Relaxed structures: VMoN2

One point defect at a time was put into VMoN2: Mo-on-V antisite; Mo vacancy; H interstitial. The perfect cell has 36 atoms. Its lattice was held, and the atoms relaxed.

A neutral Mo-on-V antisite in VMoN2 (P-3m1), 36-atom cell, relaxed in PBEsol (VASP):
{"group": "R-3m", "cell": {"a": 8.347, "c": 16.33}, "sites": [["Mo", "3a", 0, 0, 0], ["Mo", "3b", 0, 0, 0.5], ["Mo", "6c", 0, 0, 0.1688], ["Mo", "18g", 0, 0.3324, 0.5], ["N", "18h", 0.1067, 0.5534, 0.586], ["N", "18h", 0.1105, 0.5552, 0.9218], ["N", "18h", 0.1109, 0.2217, 0.5886], ["V", "6c", 0, 0, 0.3338], ["V", "18f", 0, 0.3333, 0]]}

A neutral Mo vacancy in VMoN2 (P-3m1), 36-atom cell, relaxed in PBEsol (VASP):
{"group": "R-3m", "cell": {"a": 8.347, "c": 16.33}, "sites": [["Mo", "6c", 0, 0, 0.3318], ["Mo", "18f", 0, 0.334, 0], ["N", "18h", 0.107, 0.5535, 0.7541], ["N", "18h", 0.1102, 0.2204, 0.4215], ["N", "18h", 0.1108, 0.5554, 0.4225], ["V", "3b", 0, 0, 0.5], ["V", "6c", 0, 0, 0.1598], ["V", "18g", 0, 0.3344, 0.5]]}

A neutral H interstitial in VMoN2 (P-3m1), 36-atom cell, relaxed in PBEsol (VASP):
{"group": "R3m", "cell": {"a": 8.347, "c": 16.33}, "sites": [["H", "3a", 0, 0, 0.9291], ["Mo", "9b", 0.1064, 0.5532, 0.5547], ["Mo", "9b", 0.1107, 0.5553, 0.8889], ["Mo", "9b", 0.1111, 0.5555, 0.2223], ["N", "3a", 0, 0, 0.1335], ["N", "3a", 0, 0, 0.4675], ["N", "3a", 0, 0, 0.7987], ["N", "9b", 0.2193, 0.4387, 0.6463], ["N", "9b", 0.2215, 0.1107, 0.3105], ["N", "9b", 0.2222, 0.4443, 0.3105], ["N", "18c", 0.0003, 0.3335, 0.4675], ["V", "9b", 0.1101, 0.2202, 0.722], ["V", "9b", 0.1104, 0.5552, 0.7222], ["V", "9b", 0.1108, 0.2217, 0.389]]}
